Crystal record: Si2CSn (Fmm2)

The starting structure is that of Si (I4/mmm), with 1/4 of the Si replaced by Sn and 1/4 of the Si replaced by C in one ordered arrangement.

Method
We optimised the atoms and lattice with plane-wave r2SCAN in VASP, keeping the symmetry. For comparison we relaxed it with PBEsol (Quantum ESPRESSO), the machine-learned potential PET-OMat-S and LAK (VASP).

Computing times, on virtual CPUs of a shared server
Method | k-points | One run
r2SCAN (VASP) | 9×9×9 | not given
r2SCAN (GPAW) | 9×9×9 | 4.3 min on 4 CPUs
PBEsol (Quantum ESPRESSO) | 9×9×9 | not given
LAK (VASP) | 9×9×9 | not given
PET-OMat-S | n/a | under 1 s on 1 CPU
One run is the wall time to compute the 4-atom cell from scratch, at fixed geometry with those k-points, plus any analysis of its bands, orbitals and charges, which differs between methods.

The formation energy's elemental references include diamond-cubic C.

Structure
The crystal is orthorhombic (Fmm2). Its primitive cell in JSON:
{"lattice_angstrom": [[0.0, -3.6766, 0.0], [-4.5347, 1.8383, 0.0], [0.0, 1.8383, -4.4756]], "species": ["C", "Si", "Si", "Sn"], "fractional": [[0.8461, 0.6923, 0.0], [0.8013, 0.9456, 0.657], [0.1443, 0.9456, 0.343], [0.2082, 0.4165, 0.0]]}

Properties
Property | r2SCAN | PBEsol | PET-OMat-S | LAK
Band gap (eV) | 0.00 | 0.00 | n/a | 0.31
Formation energy (eV/atom) | 0.391 | 0.397 | 0.393 | n/a
Volume per atom (Å³) | 18.66 | 18.55 | 18.96 | 19.10
Bulk modulus (GPa) | n/a | 99 | 93 | n/a
Shear modulus (GPa) | n/a | 52 | 52 | n/a
Debye temperature from elasticity (K) | n/a | 443 | 441 | n/a
Highest TO phonon at Γ (cm⁻¹) | n/a | 689 | 678 | n/a

It has no band gap in r2SCAN.

Stability
At 0 K, PBEsol finds no imaginary vibration at the zone centre. In r2SCAN it is unstable against its elements.